Relaxed structures: V3Mo3Si2

In V3Mo3Si2, one Si atom in 8 was replaced by Al or Sb. All runs used one cell of 32 atoms, in which the atoms and the lattice relaxed.

V3Mo3Si2 (R32), relaxed in BEEF-vdW (VASP):
{"group": "R32", "cell": {"a": 6.791, "c": 8.313}, "sites": [["Mo", "9e", 0, 0.7507, 0.5], ["Si", "6c", 0, 0, 0.2431], ["V", "9d", 0, 0.2514, 0]]}

Al substituting for Si in V3Mo3Si2 (R32), 1 in 8, relaxed in r2SCAN (our DFT code):
{"group": "R3", "cell": {"a": 13.538, "c": 8.287}, "sites": [["Al", "3a", 0, 0, 0.7567], ["Mo", "9b", 0.0002, 0.6246, 0.5002], ["Mo", "9b", 0.0426, 0.2102, 0.8342], ["Mo", "9b", 0.1254, 0.0003, 0.4988], ["Mo", "9b", 0.1667, 0.4583, 0.8329], ["Si", "3a", 0, 0, 0.2431], ["Si", "9b", 0, 0.5, 0.2431], ["Si", "9b", 0.1667, 0.8332, 0.0902], ["V", "9b", 0.0008, 0.8729, 0.0022], ["V", "9b", 0.041, 0.8334, 0.3334], ["V", "9b", 0.0411, 0.3335, 0.3333], ["V", "9b", 0.1656, 0.7082, 0.3318]]}

Al substituting for Si in V3Mo3Si2 (R32), 1 in 8, relaxed in PBEsol (our DFT code):
{"group": "R3", "cell": {"a": 13.47, "c": 8.241}, "sites": [["Al", "3a", 0, 0, 0.7568], ["Mo", "9b", 0.0002, 0.6245, 0.5002], ["Mo", "9b", 0.0427, 0.2103, 0.8342], ["Mo", "9b", 0.1254, 0.0003, 0.4988], ["Mo", "9b", 0.1666, 0.4582, 0.8329], ["Si", "3a", 0, 0, 0.2431], ["Si", "9b", 0, 0.5, 0.243], ["Si", "9b", 0.1667, 0.8332, 0.0902], ["V", "9b", 0.0009, 0.8728, 0.0022], ["V", "9b", 0.0409, 0.8334, 0.3334], ["V", "9b", 0.041, 0.3335, 0.3333], ["V", "9b", 0.1656, 0.7082, 0.3318]]}

Al substituting for Si in V3Mo3Si2 (R32), 1 in 8, relaxed in BEEF-vdW (VASP):
{"group": "R3", "cell": {"a": 13.613, "c": 8.33}, "sites": [["Al", "3a", 0, 0, 0.7566], ["Mo", "9b", 0.0002, 0.6246, 0.5002], ["Mo", "9b", 0.0426, 0.2102, 0.8342], ["Mo", "9b", 0.1255, 0.0003, 0.4988], ["Mo", "9b", 0.1666, 0.4583, 0.8328], ["Si", "3a", 0, 0, 0.2432], ["Si", "9b", 0, 0.5, 0.2431], ["Si", "9b", 0.1667, 0.8332, 0.0901], ["V", "9b", 0.0009, 0.8729, 0.0023], ["V", "9b", 0.041, 0.8334, 0.3334], ["V", "9b", 0.0411, 0.3335, 0.3333], ["V", "9b", 0.1656, 0.7083, 0.3317]]}

Al substituting for Si in V3Mo3Si2 (R32), 1 in 8, relaxed in r2SCAN+D3(BJ) (our DFT code):
{"group": "R3", "cell": {"a": 13.467, "c": 8.242}, "sites": [["Al", "3a", 0, 0, 0.7568], ["Mo", "9b", 0.0002, 0.6246, 0.5002], ["Mo", "9b", 0.0426, 0.2102, 0.8342], ["Mo", "9b", 0.1254, 0.0003, 0.4988], ["Mo", "9b", 0.1666, 0.4583, 0.8329], ["Si", "3a", 0, 0, 0.2429], ["Si", "9b", 0, 0.5, 0.243], ["Si", "9b", 0.1667, 0.8332, 0.0904], ["V", "9b", 0.0008, 0.8729, 0.0021], ["V", "9b", 0.041, 0.8334, 0.3334], ["V", "9b", 0.0411, 0.3335, 0.3333], ["V", "9b", 0.1656, 0.7082, 0.3318]]}

Al substituting for Si in V3Mo3Si2 (R32), 1 in 8, relaxed in HSE06 (our DFT code):
{"group": "R3", "cell": {"a": 13.472, "c": 8.251}, "sites": [["Al", "3a", 0, 0, 0.7573], ["Mo", "9b", 0.0001, 0.6246, 0.5002], ["Mo", "9b", 0.0426, 0.2102, 0.8342], ["Mo", "9b", 0.1254, 0.0003, 0.4988], ["Mo", "9b", 0.1666, 0.4582, 0.833], ["Si", "3a", 0, 0, 0.2424], ["Si", "9b", 0, 0.4999, 0.2425], ["Si", "9b", 0.1667, 0.8332, 0.0908], ["V", "9b", 0.0008, 0.8732, 0.002], ["V", "9b", 0.0412, 0.3334, 0.3332], ["V", "9b", 0.0412, 0.8334, 0.3333], ["V", "9b", 0.1657, 0.7084, 0.3319]]}

Sb substituting for Si in V3Mo3Si2 (R32), 1 in 8, relaxed in r2SCAN (our DFT code):
{"group": "R3", "cell": {"a": 13.59, "c": 8.318}, "sites": [["Mo", "9b", 0.0419, 0.7084, 0.8335], ["Mo", "9b", 0.0434, 0.2141, 0.8357], ["Mo", "9b", 0.1275, 0.0005, 0.4952], ["Mo", "9b", 0.1667, 0.4583, 0.8331], ["Sb", "3a", 0, 0, 0.7589], ["Si", "3a", 0, 0, 0.2433], ["Si", "9b", 0, 0.5001, 0.2431], ["Si", "9b", 0.1667, 0.833, 0.0899], ["V", "9b", 0.0005, 0.3746, 0.9998], ["V", "9b", 0.0014, 0.8708, 0.0066], ["V", "9b", 0.0414, 0.8332, 0.3326], ["V", "9b", 0.1634, 0.7094, 0.3297]]}

Sb substituting for Si in V3Mo3Si2 (R32), 1 in 8, relaxed in PBEsol (our DFT code):
{"group": "R3", "cell": {"a": 13.522, "c": 8.272}, "sites": [["Mo", "9b", 0.042, 0.7085, 0.8334], ["Mo", "9b", 0.0435, 0.2142, 0.8357], ["Mo", "9b", 0.1274, 0.0005, 0.4952], ["Mo", "9b", 0.1667, 0.4582, 0.8331], ["Sb", "3a", 0, 0, 0.7589], ["Si", "3a", 0, 0, 0.2433], ["Si", "9b", 0, 0.5001, 0.2432], ["Si", "9b", 0.1667, 0.833, 0.09], ["V", "9b", 0.0005, 0.3745, 0.9998], ["V", "9b", 0.0014, 0.8708, 0.0064], ["V", "9b", 0.0412, 0.8332, 0.3326], ["V", "9b", 0.1635, 0.7092, 0.3298]]}

Sb substituting for Si in V3Mo3Si2 (R32), 1 in 8, relaxed in BEEF-vdW (VASP):
{"group": "R3", "cell": {"a": 13.666, "c": 8.362}, "sites": [["Mo", "9b", 0.0419, 0.7084, 0.8334], ["Mo", "9b", 0.0435, 0.2141, 0.8359], ["Mo", "9b", 0.1276, 0.0006, 0.4952], ["Mo", "9b", 0.1666, 0.4583, 0.8331], ["Sb", "3a", 0, 0, 0.7589], ["Si", "3a", 0, 0, 0.2433], ["Si", "9b", 0, 0.5001, 0.2432], ["Si", "9b", 0.1667, 0.833, 0.0899], ["V", "9b", 0.0005, 0.3747, 0.9998], ["V", "9b", 0.0016, 0.8708, 0.0066], ["V", "9b", 0.0413, 0.8331, 0.3326], ["V", "9b", 0.1635, 0.7095, 0.3296]]}

Sb substituting for Si in V3Mo3Si2 (R32), 1 in 8, relaxed in r2SCAN+D3(BJ) (our DFT code):
{"group": "R3", "cell": {"a": 13.519, "c": 8.274}, "sites": [["Mo", "9b", 0.0419, 0.7085, 0.8335], ["Mo", "9b", 0.0434, 0.2141, 0.8357], ["Mo", "9b", 0.1274, 0.0004, 0.4953], ["Mo", "9b", 0.1666, 0.4583, 0.8331], ["Sb", "3a", 0, 0, 0.759], ["Si", "3a", 0, 0, 0.2432], ["Si", "9b", 0.1666, 0.8332, 0.5764], ["Si", "9b", 0.1667, 0.833, 0.09], ["V", "9b", 0.0005, 0.3747, 0.9997], ["V", "9b", 0.0014, 0.8709, 0.0065], ["V", "9b", 0.0414, 0.8332, 0.3326], ["V", "9b", 0.1635, 0.7093, 0.3298]]}

Sb substituting for Si in V3Mo3Si2 (R32), 1 in 8, relaxed in HSE06 (our DFT code):
{"group": "R3", "cell": {"a": 13.522, "c": 8.279}, "sites": [["Mo", "9b", 0.042, 0.7085, 0.8335], ["Mo", "9b", 0.0434, 0.214, 0.8357], ["Mo", "9b", 0.1273, 0.0005, 0.4955], ["Mo", "9b", 0.1667, 0.4582, 0.8331], ["Sb", "3a", 0, 0, 0.7591], ["Si", "3a", 0, 0, 0.2428], ["Si", "9b", 0.1666, 0.8333, 0.576], ["Si", "9b", 0.1668, 0.833, 0.0903], ["V", "9b", 0.0005, 0.3748, 0.9998], ["V", "9b", 0.0014, 0.8711, 0.0066], ["V", "9b", 0.0416, 0.8332, 0.3324], ["V", "9b", 0.1635, 0.7096, 0.3298]]}
